Relaxed structures: MnMoGe2

In MnMoGe2, every Ge atom was replaced by Si or Ga. Each began in the structure of MnMoGe2, and the atoms and the lattice relaxed within its symmetry.

MnMoSi2 (P21), held on the lattice of MnMoGe2, spin-polarized, relaxed in PBE (GPAW):
{"group": "P2_1", "cell": {"a": 4.928, "b": 4.876, "c": 4.938, "beta": 90.69}, "sites": [["Mn", "2a", 0.135, 0.1343, 0.6105], ["Mo", "2a", 0.3715, 0.8662, 0.1144], ["Si", "2a", 0.1427, 0.3443, 0.0936], ["Si", "2a", 0.3341, 0.6552, 0.5896]]}
